Relaxed structures: TaNbRu4Co2

One point defect at a time was put into TaNbRu4Co2: Ta-on-Nb antisite; Co-on-Ru antisite; Ta vacancy. The perfect cell has 32 atoms. Its lattice was held, and the atoms relaxed.

TaNbRu4Co2 (P4/mmm), relaxed in r2SCAN:
{"group": "P4/mmm", "cell": {"a": 3.795, "c": 7.564}, "sites": [["Co", "1c", 0.5, 0.5, 0], ["Co", "1d", 0.5, 0.5, 0.5], ["Nb", "1b", 0, 0, 0.5], ["Ru", "4i", 0, 0.5, 0.2496], ["Ta", "1a", 0, 0, 0]]}

TaNbRu4Co2 (P4/mmm), relaxed in PBEsol:
{"group": "P4/mmm", "cell": {"a": 3.775, "c": 7.538}, "sites": [["Co", "1c", 0.5, 0.5, 0], ["Co", "1d", 0.5, 0.5, 0.5], ["Nb", "1b", 0, 0, 0.5], ["Ru", "4i", 0, 0.5, 0.2499], ["Ta", "1a", 0, 0, 0]]}

A neutral Ta-on-Nb antisite in TaNbRu4Co2 (P4/mmm), 32-atom cell, relaxed in r2SCAN:
{"group": "I4/mmm", "cell": {"a": 7.59, "c": 15.127}, "sites": [["Co", "8f", 0.25, 0.25, 0.25], ["Co", "8h", 0.2496, 0.2496, 0], ["Nb", "2b", 0, 0, 0.5], ["Nb", "4c", 0, 0.5, 0], ["Ru", "16n", 0, 0.2499, 0.3748], ["Ru", "16n", 0, 0.2499, 0.1251], ["Ta", "2a", 0, 0, 0], ["Ta", "4d", 0, 0.5, 0.25], ["Ta", "4e", 0, 0, 0.25]]}

A neutral Ta-on-Nb antisite in TaNbRu4Co2 (P4/mmm), 32-atom cell, relaxed in PBEsol:
{"group": "I4/mmm", "cell": {"a": 7.551, "c": 15.077}, "sites": [["Co", "8f", 0.25, 0.25, 0.25], ["Co", "8h", 0.2497, 0.2497, 0], ["Nb", "2b", 0, 0, 0.5], ["Nb", "4c", 0, 0.5, 0], ["Ru", "16n", 0, 0.2499, 0.375], ["Ru", "16n", 0, 0.25, 0.1251], ["Ta", "2a", 0, 0, 0], ["Ta", "4d", 0, 0.5, 0.25], ["Ta", "4e", 0, 0, 0.25]]}

A neutral Co-on-Ru antisite in TaNbRu4Co2 (P4/mmm), 32-atom cell, relaxed in r2SCAN:
32
Lattice="0 7.5903 0 -7.5903 0 0 3.7951 3.7951 7.5637" pbc="T T T"
Ta 0 0.021 0.013
Co -5.711 1.898 0.016
Co -1.879 1.898 0.016
Ta -3.795 3.799 0.008
Ta 0 3.774 0.013
Co -5.703 5.693 0.007
Co -1.888 5.693 0.007
Ta -3.795 7.587 0.008
Ru -3.795 1.898 1.888
Co 0 1.898 1.884
Ru -5.712 3.765 1.888
Ru -1.878 3.765 1.888
Ru -3.795 5.693 1.889
Ru 0 5.693 1.888
Ru -5.712 7.62 1.888
Ru -1.878 7.62 1.888
Co -1.878 1.898 3.765
Co 1.878 1.898 3.765
Nb -3.795 3.796 3.774
Nb 0 3.777 3.77
Co -1.888 5.693 3.776
Co 1.888 5.693 3.776
Nb -3.795 7.589 3.774
Nb 0 7.608 3.77
Ru -1.898 3.795 5.676
Ru 1.898 3.795 5.676
Ru -3.795 5.693 5.667
Ru 0 5.693 5.682
Ru -1.898 7.591 5.676
Ru 1.898 7.591 5.676
Ru -3.795 9.488 5.672
Ru 0 9.488 5.683

A neutral Co-on-Ru antisite in TaNbRu4Co2 (P4/mmm), 32-atom cell, relaxed in PBEsol:
32
Lattice="0 7.551 0 -7.551 0 0 3.7755 3.7755 7.5383" pbc="T T T"
Ta 0 0.022 0.014
Co -5.676 1.888 0.014
Co -1.875 1.888 0.014
Ta -3.775 3.78 0.008
Ta 0 3.753 0.014
Co -5.673 5.663 0.006
Co -1.877 5.663 0.006
Ta -3.775 7.547 0.008
Ru -3.775 1.888 1.883
Co 0 1.888 1.881
Ru -5.682 3.746 1.884
Ru -1.869 3.746 1.884
Ru -3.775 5.663 1.885
Ru 0 5.663 1.884
Ru -5.682 7.581 1.884
Ru -1.869 7.581 1.884
Co -1.874 1.888 3.754
Co 1.874 1.888 3.754
Nb -3.775 3.778 3.762
Nb 0 3.756 3.756
Co -1.878 5.663 3.763
Co 1.878 5.663 3.763
Nb -3.775 7.549 3.762
Nb 0 7.571 3.756
Ru -3.775 5.663 5.647
Ru -1.888 3.775 5.654
Ru 1.888 3.775 5.654
Ru 0 5.663 5.658
Ru -1.888 7.551 5.654
Ru 1.888 7.551 5.654
Ru -3.775 9.439 5.653
Ru 0 9.439 5.661

A neutral Ta vacancy in TaNbRu4Co2 (P4/mmm), 32-atom cell, relaxed in r2SCAN:
{"group": "I4/mmm", "cell": {"a": 7.59, "c": 15.127}, "sites": [["Co", "8f", 0.25, 0.25, 0.25], ["Co", "8h", 0.2475, 0.2475, 0], ["Nb", "4d", 0, 0.5, 0.25], ["Nb", "4e", 0, 0, 0.2521], ["Ru", "16n", 0, 0.2389, 0.1195], ["Ru", "16n", 0, 0.2496, 0.3748], ["Ta", "2b", 0, 0, 0.5], ["Ta", "4c", 0, 0.5, 0]]}

A neutral Ta vacancy in TaNbRu4Co2 (P4/mmm), 32-atom cell, relaxed in PBEsol:
{"group": "I4/mmm", "cell": {"a": 7.551, "c": 15.077}, "sites": [["Co", "8f", 0.25, 0.25, 0.25], ["Co", "8h", 0.2473, 0.2473, 0], ["Nb", "4d", 0, 0.5, 0.25], ["Nb", "4e", 0, 0, 0.2516], ["Ru", "16n", 0, 0.2396, 0.1197], ["Ru", "16n", 0, 0.2496, 0.3746], ["Ta", "2b", 0, 0, 0.5], ["Ta", "4c", 0, 0.5, 0]]}
